Crystal record: Pt4Ni3PdGe4 (I-42m)

This crystal was derived from PtNiGe (P4/nmm) by replacing 25% of the Ni by Pd in an ordered pattern.

r2SCAN: meta-GGA DFT (VASP), gave the structure
PET-OMat-S: machine-learned potential, relaxed for itself

Computing times, on virtual CPUs of a shared Intel Xeon server
Method | k-points | One run
r2SCAN (VASP) | 6×6×6 | not given
r2SCAN (GPAW) | 6×6×6 | 7.8 min on 8 CPUs
PET-OMat-S | n/a | under 1 s on 1 CPU
One run is the wall time to compute the 12-atom cell from scratch, at fixed geometry with those k-points, plus any analysis of its bands, orbitals and charges, which differs between methods.

The properties listed below are for a state with no moment on Ni. The density of states is a broadened average over interpolated bands, and can be 20% or more from the value at the Fermi level itself.

Tetragonal, I-42m (No. 121), with a = 5.212 Å, c = 12.447 Å
Pd 2a (0, 0, 0)
Ni 2b (0, 0, 1/2), 4c (0, 1/2, 0)
Ge 8i (0.260, 0.260, 0.1253)
Pt 8i (0.248, 0.248, 0.3199)

At 0 K, PET-OMat-S finds no imaginary vibration in a supercell of 48 atoms. Its r2SCAN energy of mixing from PtNiGe and PtPdGe in the P4/nmm structure is +13 meV/atom.

Property | r2SCAN | PET-OMat-S
Formation energy (eV/atom) | −0.372 | −0.368
Volume per atom (Å³) | 14.09 | 14.42
Bulk modulus (GPa) | n/a | 177
Density of states within 0.4 eV of E_F (states/eV per atom) | 0.22 | n/a

It has no band gap in r2SCAN, and the states at the Fermi level are mainly Ni d and Pt d.